Relaxed structures: MnCo3Pt2Ni2

In MnCo3Pt2Ni2, every Pt atom was replaced by Fe or Pd. Each began in the structure of MnCo3Pt2Ni2, and the atoms and the lattice relaxed within its symmetry.

MnCo3Pt2Ni2 (P-4m2), spin-polarized, relaxed in LDA (our DFT code):
{"group": "P-4m2", "cell": {"a": 3.587, "c": 7.133}, "sites": [["Co", "1a", 0, 0, 0], ["Co", "2g", 0, 0.5, 0.2425], ["Mn", "1d", 0, 0, 0.5], ["Ni", "1b", 0.5, 0.5, 0], ["Ni", "1c", 0.5, 0.5, 0.5], ["Pt", "2g", 0, 0.5, 0.751]]}

MnCo3Fe2Ni2 (P-4m2), spin-polarized, not the ground state, relaxed in PBEsol (our DFT code) (doubtful):
{"group": "P-4m2", "cell": {"a": 3.469, "c": 6.957}, "sites": [["Co", "1a", 0, 0, 0], ["Co", "2g", 0, 0.5, 0.251], ["Fe", "2g", 0, 0.5, 0.7507], ["Mn", "1d", 0, 0, 0.5], ["Ni", "1b", 0.5, 0.5, 0], ["Ni", "1c", 0.5, 0.5, 0.5]]}

MnCo3Fe2Ni2 (P-4m2), spin-polarized, not the ground state, relaxed in LDA (our DFT code) (doubtful):
{"group": "P-4m2", "cell": {"a": 3.43, "c": 6.898}, "sites": [["Co", "1a", 0, 0, 0], ["Co", "2g", 0, 0.5, 0.2498], ["Fe", "2g", 0, 0.5, 0.7504], ["Mn", "1d", 0, 0, 0.5], ["Ni", "1b", 0.5, 0.5, 0], ["Ni", "1c", 0.5, 0.5, 0.5]]}

MnCo3Fe2Ni2 (P-4m2), spin-polarized, not the ground state, relaxed in r2SCAN (our DFT code) (doubtful):
{"group": "P-4m2", "cell": {"a": 3.523, "c": 7.339}, "sites": [["Co", "1a", 0, 0, 0], ["Co", "2g", 0, 0.5, 0.2372], ["Fe", "2g", 0, 0.5, 0.7651], ["Mn", "1d", 0, 0, 0.5], ["Ni", "1b", 0.5, 0.5, 0], ["Ni", "1c", 0.5, 0.5, 0.5]]}

MnCo3Pd2Ni2 (P-4m2), spin-polarized, relaxed in LDA (our DFT code):
{"group": "P-4m2", "cell": {"a": 3.587, "c": 7.109}, "sites": [["Co", "1a", 0, 0, 0], ["Co", "2g", 0, 0.5, 0.2375], ["Mn", "1d", 0, 0, 0.5], ["Ni", "1b", 0.5, 0.5, 0], ["Ni", "1c", 0.5, 0.5, 0.5], ["Pd", "2g", 0, 0.5, 0.7523]]}

MnCo3Pd2Ni2 (P-4m2), spin-polarized, relaxed in r2SCAN (our DFT code):
{"group": "P-4m2", "cell": {"a": 3.7, "c": 7.178}, "sites": [["Co", "1a", 0, 0, 0], ["Co", "2g", 0, 0.5, 0.2358], ["Mn", "1d", 0, 0, 0.5], ["Ni", "1b", 0.5, 0.5, 0], ["Ni", "1c", 0.5, 0.5, 0.5], ["Pd", "2g", 0, 0.5, 0.7563]]}

MnCo3Fe2Ni2 (P-4m2), held on the lattice of MnCo3Pt2Ni2, spin-polarized, relaxed in PBEsol (VASP):
{"group": "P-4m2", "cell": {"a": 3.632, "c": 7.247}, "sites": [["Co", "1a", 0, 0, 0], ["Co", "2g", 0, 0.5, 0.2386], ["Fe", "2g", 0, 0.5, 0.7641], ["Mn", "1d", 0, 0, 0.5], ["Ni", "1b", 0.5, 0.5, 0], ["Ni", "1c", 0.5, 0.5, 0.5]]}

MnCo3Fe2Ni2 (P-4m2), held on the lattice of MnCo3Pt2Ni2, spin-polarized, relaxed in LDA (our DFT code):
{"group": "P-4m2", "cell": {"a": 3.587, "c": 7.135}, "sites": [["Co", "1a", 0, 0, 0], ["Co", "2g", 0, 0.5, 0.2454], ["Fe", "2g", 0, 0.5, 0.7588], ["Mn", "1d", 0, 0, 0.5], ["Ni", "1b", 0.5, 0.5, 0], ["Ni", "1c", 0.5, 0.5, 0.5]]}

MnCo3Fe2Ni2 (P-4m2), held on the lattice of MnCo3Pt2Ni2, spin-polarized, relaxed in r2SCAN (our DFT code):
{"group": "P-4m2", "cell": {"a": 3.678, "c": 7.312}, "sites": [["Co", "1a", 0, 0, 0], ["Co", "2g", 0, 0.5, 0.2345], ["Fe", "2g", 0, 0.5, 0.7687], ["Mn", "1d", 0, 0, 0.5], ["Ni", "1b", 0.5, 0.5, 0], ["Ni", "1c", 0.5, 0.5, 0.5]]}
